Relaxed structures: LaYOs4

One point defect at a time was put into LaYOs4: La vacancy; Y vacancy. The perfect cell has 48 atoms. Its lattice was held, and the atoms relaxed.

A neutral La vacancy in LaYOs4 (F-43m), 48-atom cell, relaxed in r2SCAN:
{"group": "F-43m", "cell": {"a": 15.286}, "sites": [["La", "4d", 0.25, 0.25, 0.75], ["La", "24f", 0, 0, 0.2499], ["Os", "16e", 0.0617, 0.0617, 0.4384], ["Os", "16e", 0.0621, 0.0621, 0.9379], ["Os", "48h", 0.0635, 0.1883, 0.8117], ["Os", "48h", 0.0677, 0.1898, 0.3102], ["Y", "16e", 0.1247, 0.1247, 0.6247], ["Y", "16e", 0.1315, 0.1315, 0.1315]]}

A neutral La vacancy in LaYOs4 (F-43m), 48-atom cell, relaxed in PBEsol:
{"group": "F-43m", "cell": {"a": 15.177}, "sites": [["La", "4c", 0.25, 0.25, 0.25], ["La", "24f", 0, 0, 0.25], ["Os", "16e", 0.0618, 0.0618, 0.5618], ["Os", "16e", 0.0621, 0.0621, 0.0621], ["Os", "48h", 0.0633, 0.1882, 0.1882], ["Os", "48h", 0.0673, 0.1896, 0.6896], ["Y", "16e", 0.1248, 0.1248, 0.3752], ["Y", "16e", 0.1311, 0.1311, 0.8689]]}

A neutral Y vacancy in LaYOs4 (F-43m), 48-atom cell, relaxed in r2SCAN:
{"group": "F-43m", "cell": {"a": 15.286}, "sites": [["La", "16e", 0.1259, 0.1259, 0.3741], ["La", "16e", 0.1394, 0.1394, 0.8606], ["Os", "16e", 0.0625, 0.0625, 0.0625], ["Os", "16e", 0.0628, 0.0628, 0.5628], ["Os", "48h", 0.0553, 0.1835, 0.6835], ["Os", "48h", 0.0608, 0.1865, 0.1865], ["Y", "4c", 0.25, 0.25, 0.25], ["Y", "24f", 0, 0, 0.2464]]}

A neutral Y vacancy in LaYOs4 (F-43m), 48-atom cell, relaxed in PBEsol:
{"group": "F-43m", "cell": {"a": 15.177}, "sites": [["La", "16e", 0.1254, 0.1254, 0.6254], ["La", "16e", 0.1354, 0.1354, 0.1354], ["Os", "16e", 0.0623, 0.0623, 0.9377], ["Os", "16e", 0.0624, 0.0624, 0.4376], ["Os", "48h", 0.0586, 0.1849, 0.3151], ["Os", "48h", 0.0618, 0.187, 0.813], ["Y", "4d", 0.25, 0.25, 0.75], ["Y", "24f", 0, 0, 0.2477]]}
